Relaxed structures: NbSiAs

Biaxial strain was applied to NbSiAs in the (001) plane. Positive strain is tensile. The atoms and the rest of the lattice relaxed, so that the only stress is the imposed one.

NbSiAs (P4/nmm), -1.2% biaxial strain in the (001) plane, relaxed in PBEsol (our DFT code):
{"group": "P4/nmm", "origin": 2, "cell": {"a": 3.434, "c": 7.922}, "sites": [["As", "2c", 0.25, 0.25, 0.3899], ["Nb", "2c", 0.25, 0.25, 0.7459], ["Si", "2a", 0.25, 0.75, 0]]}

NbSiAs (P4/nmm), -1.2% biaxial strain in the (001) plane, relaxed in PBE (Quantum ESPRESSO):
{"group": "P4/nmm", "origin": 2, "cell": {"a": 3.469, "c": 8.009}, "sites": [["As", "2c", 0.25, 0.25, 0.3888], ["Nb", "2c", 0.25, 0.25, 0.7471], ["Si", "2a", 0.25, 0.75, 0]]}

NbSiAs (P4/nmm), -2.4% biaxial strain in the (001) plane, relaxed in PBEsol (our DFT code):
{"group": "P4/nmm", "origin": 2, "cell": {"a": 3.392, "c": 7.975}, "sites": [["As", "2c", 0.25, 0.25, 0.3912], ["Nb", "2c", 0.25, 0.25, 0.7465], ["Si", "2a", 0.25, 0.75, 0]]}

NbSiAs (P4/nmm), -2.4% biaxial strain in the (001) plane, relaxed in PBE (Quantum ESPRESSO):
{"group": "P4/nmm", "origin": 2, "cell": {"a": 3.427, "c": 8.064}, "sites": [["As", "2c", 0.25, 0.25, 0.39], ["Nb", "2c", 0.25, 0.25, 0.7477], ["Si", "2a", 0.25, 0.75, 0]]}

NbSiAs (P4/nmm), -3.6% biaxial strain in the (001) plane, relaxed in PBEsol (our DFT code):
{"group": "P4/nmm", "origin": 2, "cell": {"a": 3.35, "c": 8.033}, "sites": [["As", "2c", 0.25, 0.25, 0.3924], ["Nb", "2c", 0.25, 0.25, 0.7471], ["Si", "2a", 0.25, 0.75, 0]]}

NbSiAs (P4/nmm), -3.6% biaxial strain in the (001) plane, relaxed in PBE (Quantum ESPRESSO):
{"group": "P4/nmm", "origin": 2, "cell": {"a": 3.385, "c": 8.126}, "sites": [["As", "2c", 0.25, 0.25, 0.3909], ["Nb", "2c", 0.25, 0.25, 0.7485], ["Si", "2a", 0.25, 0.75, 0]]}

NbSiAs (P4/nmm), -3.6% biaxial strain in the (001) plane, relaxed in r2SCAN (our DFT code):
{"group": "P4/nmm", "origin": 2, "cell": {"a": 3.377, "c": 8.08}, "sites": [["As", "2c", 0.25, 0.25, 0.39], ["Nb", "2c", 0.25, 0.25, 0.7478], ["Si", "2a", 0.25, 0.75, 0]]}

NbSiAs (P4/nmm), -3.6% biaxial strain in the (001) plane, other dimensions held, relaxed in PBEsol (our DFT code):
{"group": "P4/nmm", "origin": 2, "cell": {"a": 3.35, "c": 7.874}, "sites": [["As", "2c", 0.25, 0.25, 0.3926], ["Nb", "2c", 0.25, 0.25, 0.7459], ["Si", "2a", 0.25, 0.75, 0]]}

NbSiAs (P4/nmm), -3.6% biaxial strain in the (001) plane, other dimensions held, relaxed in PBE (Quantum ESPRESSO):
{"group": "P4/nmm", "origin": 2, "cell": {"a": 3.385, "c": 7.959}, "sites": [["As", "2c", 0.25, 0.25, 0.3916], ["Nb", "2c", 0.25, 0.25, 0.747], ["Si", "2a", 0.25, 0.75, 0]]}
